Relaxed structures: ScInGaN3

In ScInGaN3, every In atom was replaced by Al or Y. Each began in the structure of ScInGaN3, and the atoms and the lattice relaxed within its symmetry.

ScYGaN3 (Cm), relaxed in PBEsol (Quantum ESPRESSO):
{"group": "Cm", "cell": {"a": 11.806, "b": 3.531, "c": 7.99, "beta": 93.4}, "sites": [["Ga", "2a", 0.1236, 0, 0.2388], ["Ga", "2a", 0.3959, 0, 0.2789], ["N", "2a", 0.0447, 0.5, 0.1546], ["N", "2a", 0.0685, 0.5, 0.7653], ["N", "2a", 0.1819, 0, 0.4659], ["N", "2a", 0.2738, 0, 0.1023], ["N", "2a", 0.3579, 0.5, 0.7948], ["N", "2a", 0.3953, 0.5, 0.3962], ["Sc", "2a", 0.2593, 0.5, 0.5514], ["Sc", "2a", 0.4284, 0, 0.9114], ["Y", "2a", 0.0254, 0, 0.6147], ["Y", "2a", 0.2053, 0.5, 0.9658]]}

ScYGaN3 (Cm), held on the lattice of ScInGaN3, relaxed in PBEsol (Quantum ESPRESSO):
{"group": "Cm", "cell": {"a": 12.235, "b": 3.392, "c": 8.072, "beta": 103.5}, "sites": [["Ga", "2a", 0.1118, 0, 0.2309], ["Ga", "2a", 0.3897, 0, 0.2748], ["N", "2a", 0.0218, 0.5, 0.1632], ["N", "2a", 0.0688, 0.5, 0.7715], ["N", "2a", 0.1826, 0, 0.471], ["N", "2a", 0.241, 0, 0.1251], ["N", "2a", 0.3575, 0.5, 0.8028], ["N", "2a", 0.3944, 0.5, 0.3984], ["Sc", "2a", 0.2749, 0.5, 0.5418], ["Sc", "2a", 0.4462, 0, 0.8973], ["Y", "2a", 0.0459, 0, 0.6044], ["Y", "2a", 0.2254, 0.5, 0.9588]]}
